Relaxed structures: TiNi3Al4

Films of TiNi3Al4 with (100) faces were cut to different thicknesses. Each has the bulk's composition, and bare surfaces. Indices refer to the conventional cell of the ordered crystal (I4/mmm). On the tetragonal axes of the simpler crystal in which Ti and Ni aren't told apart, (100) is of the type {110}. The in-plane lattice was held at the bulk's, and all atoms relaxed.

TiNi3Al4 (I4/mmm), spin-polarized, relaxed in PBEsol:
{"group": "I4/mmm", "cell": {"a": 3.874, "c": 13.761}, "sites": [["Al", "8g", 0, 0.5, 0.1358], ["Ni", "2b", 0, 0, 0.5], ["Ni", "4e", 0, 0, 0.2372], ["Ti", "2a", 0, 0, 0]]}

The (100) surface of TiNi3Al4 (I4/mmm), 3.9 Å film, spin-polarized, relaxed in r2SCAN:
16
Lattice="13.7162 0 0 0 3.8946 0 0 0 14.9371" pbc="T T F"
Ti 6.858 1.947 6.056
Al 4.708 0 6.242
Al 9.008 0 6.242
Ni 3.331 1.947 6.578
Ni 10.385 1.947 6.578
Al 1.724 0 6.752
Al 11.992 0 6.752
Ni 0 1.947 7.351
Ni 6.858 0 7.586
Al 5.134 1.947 8.185
Al 8.582 1.947 8.185
Ni 3.527 0 8.359
Ni 10.19 0 8.359
Al 2.15 1.947 8.695
Al 11.566 1.947 8.695
Ti 0 0 8.881

The (100) surface of TiNi3Al4 (I4/mmm), 3.9 Å film, spin-polarized, relaxed in PBEsol:
16
Lattice="13.7614 0 0 0 3.8744 0 0 0 14.9371" pbc="T T F"
Ti 6.881 1.937 6.126
Al 4.746 0 6.223
Al 9.015 0 6.223
Ni 3.376 1.937 6.605
Ni 10.385 1.937 6.605
Al 1.739 0 6.701
Al 12.023 0 6.701
Ni 0 1.937 7.34
Ni 6.881 0 7.597
Al 5.142 1.937 8.236
Al 8.619 1.937 8.236
Ni 3.504 0 8.333
Ni 10.257 0 8.333
Al 2.134 1.937 8.714
Al 11.627 1.937 8.714
Ti 0 0 8.811

The (100) surface of TiNi3Al4 (I4/mmm), 5.8 Å film, spin-polarized, relaxed in r2SCAN:
24
Lattice="13.7162 0 0 0 3.8946 0 0 0 16.8741" pbc="T T F"
Al 1.863 0 6.419
Al 4.842 0 6.442
Al 8.875 0 6.442
Al 11.853 0 6.419
Ti 6.858 1.947 6.465
Ni 3.477 1.947 6.595
Ni 10.24 1.947 6.595
Ni 0 1.947 6.787
Ti 0 0 8.437
Ni 3.274 0 8.437
Ni 6.858 0 8.437
Ni 10.442 0 8.437
Al 1.918 1.947 8.437
Al 4.965 1.947 8.437
Al 8.751 1.947 8.437
Al 11.798 1.947 8.437
Ni 0 1.947 10.087
Ni 3.477 1.947 10.279
Ni 10.24 1.947 10.279
Al 4.842 0 10.432
Al 8.875 0 10.432
Ti 6.858 1.947 10.409
Al 1.863 0 10.455
Al 11.853 0 10.455

The (100) surface of TiNi3Al4 (I4/mmm), 5.8 Å film, spin-polarized, relaxed in PBEsol:
24
Lattice="13.7614 0 0 0 3.8744 0 0 0 16.8741" pbc="T T F"
Al 1.942 0 6.427
Al 4.942 0 6.388
Al 8.819 0 6.388
Al 11.82 0 6.427
Ti 6.881 1.937 6.413
Ni 3.566 1.937 6.619
Ni 10.195 1.937 6.619
Ni 0 1.937 6.855
Ti 0 0 8.437
Ni 3.342 0 8.437
Ni 6.881 0 8.437
Ni 10.42 0 8.437
Al 1.963 1.937 8.437
Al 5.07 1.937 8.437
Al 8.691 1.937 8.437
Al 11.799 1.937 8.437
Ni 0 1.937 10.019
Ni 3.566 1.937 10.255
Ni 10.195 1.937 10.255
Al 1.942 0 10.447
Al 11.82 0 10.447
Al 4.942 0 10.486
Al 8.819 0 10.486
Ti 6.881 1.937 10.461

The (100) surface of TiNi3Al4 (I4/mmm), 7.7 Å film, spin-polarized, relaxed in r2SCAN:
32
Lattice="13.7162 0 0 0 3.8946 0 0 0 18.8112" pbc="T T F"
Ti 6.858 1.947 6.341
Al 4.712 0 6.371
Al 9.004 0 6.371
Al 1.748 0 6.478
Al 11.968 0 6.478
Ni 3.294 1.947 6.624
Ni 10.422 1.947 6.624
Ni 0 1.947 6.862
Ni 6.858 0 8.151
Al 4.94 1.947 8.296
Al 8.777 1.947 8.296
Ni 3.223 0 8.477
Ni 10.493 0 8.477
Ti 0 0 8.615
Al 1.855 1.947 8.572
Al 11.861 1.947 8.572
Al 5.003 0 10.239
Al 8.713 0 10.239
Ti 6.858 1.947 10.196
Ni 3.635 1.947 10.334
Ni 10.081 1.947 10.334
Al 1.919 0 10.515
Al 11.798 0 10.515
Ni 0 1.947 10.66
Ni 6.858 0 11.949
Ni 3.564 0 12.187
Ni 10.152 0 12.187
Al 5.11 1.947 12.333
Al 8.606 1.947 12.333
Al 2.146 1.947 12.44
Al 11.57 1.947 12.44
Ti 0 0 12.47

The (100) surface of TiNi3Al4 (I4/mmm), 7.7 Å film, spin-polarized, relaxed in PBEsol:
32
Lattice="13.7614 0 0 0 3.8744 0 0 0 18.8112" pbc="T T F"
Al 4.776 0 6.368
Al 8.985 0 6.368
Ti 6.881 1.937 6.417
Al 1.778 0 6.454
Al 11.983 0 6.454
Ni 3.338 1.937 6.628
Ni 10.423 1.937 6.628
Ni 0 1.937 6.946
Ni 6.881 0 8.214
Al 4.959 1.937 8.319
Al 8.802 1.937 8.319
Ni 3.222 0 8.468
Ni 10.539 0 8.468
Ti 0 0 8.588
Al 1.87 1.937 8.575
Al 11.891 1.937 8.575
Al 5.01 0 10.237
Al 8.751 0 10.237
Ti 6.881 1.937 10.224
Ni 3.658 1.937 10.343
Ni 10.103 1.937 10.343
Al 1.922 0 10.492
Al 11.84 0 10.492
Ni 0 1.937 10.597
Ni 6.881 0 11.865
Ni 3.543 0 12.183
Ni 10.219 0 12.183
Ti 0 0 12.394
Al 2.104 1.937 12.443
Al 5.103 1.937 12.358
Al 8.659 1.937 12.358
Al 11.657 1.937 12.443

The (100) surface of TiNi3Al4 (I4/mmm), 9.7 Å film, spin-polarized, relaxed in r2SCAN:
40
Lattice="13.7162 0 0 0 3.8946 0 0 0 20.7482" pbc="T T F"
Al 1.878 0 6.434
Al 4.809 0 6.413
Al 8.907 0 6.413
Al 11.838 0 6.434
Ti 6.858 1.947 6.37
Ni 3.445 1.947 6.63
Ni 10.271 1.947 6.63
Ni 0 1.947 6.806
Ni 6.858 0 8.325
Ti 0 0 8.437
Al 5.014 1.947 8.383
Al 8.702 1.947 8.383
Ni 3.297 0 8.474
Ni 10.419 0 8.474
Al 1.906 1.947 8.491
Al 11.81 1.947 8.491
Al 1.87 0 10.374
Al 5.024 0 10.374
Al 8.692 0 10.374
Al 11.846 0 10.374
Ni 0 1.947 10.374
Ni 3.646 1.947 10.374
Ti 6.858 1.947 10.374
Ni 10.07 1.947 10.374
Ti 0 0 12.311
Ni 3.297 0 12.274
Ni 10.419 0 12.274
Al 1.906 1.947 12.257
Al 11.81 1.947 12.257
Ni 6.858 0 12.423
Al 5.014 1.947 12.365
Al 8.702 1.947 12.365
Ni 0 1.947 13.942
Ni 3.445 1.947 14.118
Ni 10.271 1.947 14.118
Al 1.878 0 14.314
Al 4.809 0 14.336
Al 8.907 0 14.336
Al 11.838 0 14.314
Ti 6.858 1.947 14.378

The (100) surface of TiNi3Al4 (I4/mmm), 9.7 Å film, spin-polarized, relaxed in PBEsol:
40
Lattice="13.7614 0 0 0 3.8744 0 0 0 20.7482" pbc="T T F"
Al 1.908 0 6.437
Al 4.894 0 6.383
Al 8.868 0 6.383
Al 11.853 0 6.437
Ti 6.881 1.937 6.377
Ni 3.493 1.937 6.642
Ni 10.268 1.937 6.642
Ni 0 1.937 6.893
Ti 0 0 8.447
Ni 6.881 0 8.408
Al 5.062 1.937 8.386
Al 8.699 1.937 8.386
Ni 3.319 0 8.473
Ni 10.443 0 8.473
Al 1.93 1.937 8.5
Al 11.831 1.937 8.5
Al 1.899 0 10.374
Al 5.057 0 10.374
Al 8.704 0 10.374
Al 11.863 0 10.374
Ni 0 1.937 10.374
Ni 3.68 1.937 10.374
Ti 6.881 1.937 10.374
Ni 10.082 1.937 10.374
Al 1.93 1.937 12.248
Al 11.831 1.937 12.248
Ti 0 0 12.301
Ni 3.319 0 12.275
Ni 6.881 0 12.34
Ni 10.443 0 12.275
Al 5.062 1.937 12.362
Al 8.699 1.937 12.362
Ni 0 1.937 13.855
Ni 3.493 1.937 14.106
Ni 10.268 1.937 14.106
Al 1.908 0 14.311
Al 11.853 0 14.311
Al 4.894 0 14.365
Al 8.868 0 14.365
Ti 6.881 1.937 14.371
